Relaxed structures: CdZnF4

A uniaxial stress strained a sheet of CdZnF4 along a shortest lattice vector. Positive strain is tensile. The atoms and the rest of the lattice relaxed, so that the only stress is the imposed one.

A sheet of CdZnF4, relaxed in PBEsol (Quantum ESPRESSO):
6
Lattice="0 -5.7544 0 3.2893 0 0 0 0 15.3492" pbc="T T F"
F 1.645 -4.903 6.703
F 0 -1.758 6.671
Cd 1.645 -2.877 7.675
Zn 0 0 7.675
F 1.645 -0.851 8.646
F 0 -3.996 8.679

A sheet of CdZnF4, +1.2% uniaxial strain along a shortest lattice vector, relaxed in PBEsol (Quantum ESPRESSO):
6
Lattice="0 -5.73 0 3.3287 0 0 0 0 15.3492" pbc="T T F"
F 1.664 -4.885 6.707
F 0 -1.754 6.682
Cd 1.664 -2.865 7.675
Zn 0 0 7.675
F 1.664 -0.845 8.643
F 0 -3.976 8.667

A sheet of CdZnF4, +2.4% uniaxial strain along a shortest lattice vector, relaxed in PBEsol (Quantum ESPRESSO):
6
Lattice="0 -5.705 0 3.3682 0 0 0 0 15.3492" pbc="T T F"
F 1.684 -4.865 6.709
F 0 -1.75 6.693
Cd 1.684 -2.853 7.675
Zn 0 0 7.675
F 1.684 -0.84 8.64
F 0 -3.955 8.657

A sheet of CdZnF4, +3.6% uniaxial strain along a shortest lattice vector, relaxed in PBEsol (Quantum ESPRESSO):
6
Lattice="0 -5.6814 0 3.4076 0 0 0 0 15.3492" pbc="T T F"
F 1.704 -4.846 6.712
F 0 -1.745 6.703
Cd 1.704 -2.841 7.675
Zn 0 0 7.675
F 0 -3.937 8.646
F 1.704 -0.835 8.637

A sheet of CdZnF4, +3.6% uniaxial strain along a shortest lattice vector, other dimensions held, relaxed in PBEsol (Quantum ESPRESSO):
6
Lattice="0 -5.7541 0 3.4076 0 0 0 0 15.3492" pbc="T T F"
F 1.704 -4.903 6.724
F 0 -1.765 6.717
Cd 1.704 -2.877 7.675
Zn 0 0 7.675
F 0 -3.989 8.632
F 1.704 -0.851 8.625
